Relaxed structures: ZrTi2NbN4

Films of ZrTi2NbN4 with (11-20) faces were cut to different thicknesses. Each has the bulk's composition, and bare surfaces. The in-plane lattice was held at the bulk's, and all atoms relaxed.

The (11-20) surface of ZrTi2NbN4 (R3m), 4.6 Å film, relaxed in PBEsol:
24
Lattice="10.1986 0.0001 0 -0.9213 5.2284 0 0 0 16.0652" pbc="T T F"
N 8.739 0.63 6.538
Zr 2.399 1.345 6.492
N 3.35 3.32 6.507
N 0.4 4.508 6.512
N 6.032 1.978 6.588
Ti 5.17 0.075 6.695
Nb 9.674 2.495 6.72
Ti 6.899 3.944 6.705
N 3.8 0.713 8.033
Ti 7.348 1.327 8.033
N 0.989 1.886 8.033
Ti 4.69 2.666 8.033
N 8.214 3.253 8.033
Zr 1.909 3.926 8.033
N 5.555 4.613 8.033
Nb 9.258 5.153 8.033
Nb 9.674 2.495 9.345
Ti 5.17 0.075 9.371
Ti 6.899 3.944 9.36
N 8.739 0.63 9.527
N 6.032 1.978 9.477
Zr 2.399 1.345 9.573
N 3.35 3.32 9.559
N 0.4 4.508 9.553

The (11-20) surface of ZrTi2NbN4 (R3m), 6.1 Å film, relaxed in PBEsol:
32
Lattice="10.1986 0.0001 0 -0.9213 5.2284 0 0 0 17.5978" pbc="T T F"
Zr 2.353 1.316 6.444
N 3.369 3.334 6.523
N 0.395 4.554 6.501
N 8.743 0.619 6.559
N 6.046 1.962 6.615
Ti 5.161 0.063 6.743
Nb 9.674 2.512 6.71
Ti 6.94 3.939 6.769
Ti 4.687 2.654 7.935
N 3.791 0.711 7.976
Ti 7.375 1.303 7.95
N 0.969 1.9 7.964
N 8.214 3.251 8.024
Zr 1.893 3.929 7.967
N 5.566 4.594 8.027
Nb 9.241 5.188 8.006
N 8.675 0.636 9.574
Zr 2.353 1.315 9.631
N 6.027 1.98 9.571
Nb 9.702 2.574 9.591
N 3.33 3.325 9.621
Ti 6.915 3.918 9.648
N 0.509 4.514 9.634
Ti 5.148 0.04 9.663
Ti 7.4 1.325 10.829
Ti 4.7 2.677 10.855
Nb 9.213 5.127 10.888
N 8.282 3.233 11.039
N 5.585 4.577 10.983
N 3.83 0.72 11.075
N 0.856 1.939 11.097
Zr 1.893 3.93 11.154

The (11-20) surface of ZrTi2NbN4 (R3m), 7.7 Å film, relaxed in PBEsol:
40
Lattice="10.1986 0.0001 0 -0.9213 5.2284 0 0 0 19.1304" pbc="T T F"
Zr 2.324 1.349 6.443
N 8.678 0.58 6.488
N 3.39 3.331 6.525
N 0.414 4.559 6.483
N 6.052 1.97 6.643
Nb 9.621 2.422 6.673
Ti 5.178 0.081 6.76
Ti 6.946 3.93 6.774
Nb 10.166 0.008 7.852
Ti 4.692 2.678 7.922
Zr 1.88 3.923 7.886
N 3.8 0.708 7.982
Ti 7.365 1.296 7.977
N 0.951 1.938 7.998
N 8.265 3.263 8.059
N 5.584 4.59 8.05
Ti 5.18 0.043 9.565
N 8.766 0.582 9.565
Zr 2.368 1.31 9.565
N 6.055 1.979 9.565
Nb 9.71 2.546 9.565
N 3.329 3.318 9.565
Ti 6.929 3.922 9.565
N 0.394 4.544 9.565
N 3.8 0.708 11.149
N 0.951 1.938 11.133
N 8.265 3.263 11.072
N 5.584 4.59 11.08
Ti 7.365 1.296 11.153
Ti 4.692 2.678 11.208
Zr 1.88 3.923 11.244
Nb 10.166 0.008 11.279
Ti 5.178 0.081 12.37
Ti 6.946 3.93 12.356
N 6.052 1.97 12.488
Nb 9.621 2.422 12.457
N 8.678 0.58 12.643
N 3.39 3.331 12.606
N 0.414 4.559 12.648
Zr 2.324 1.349 12.688
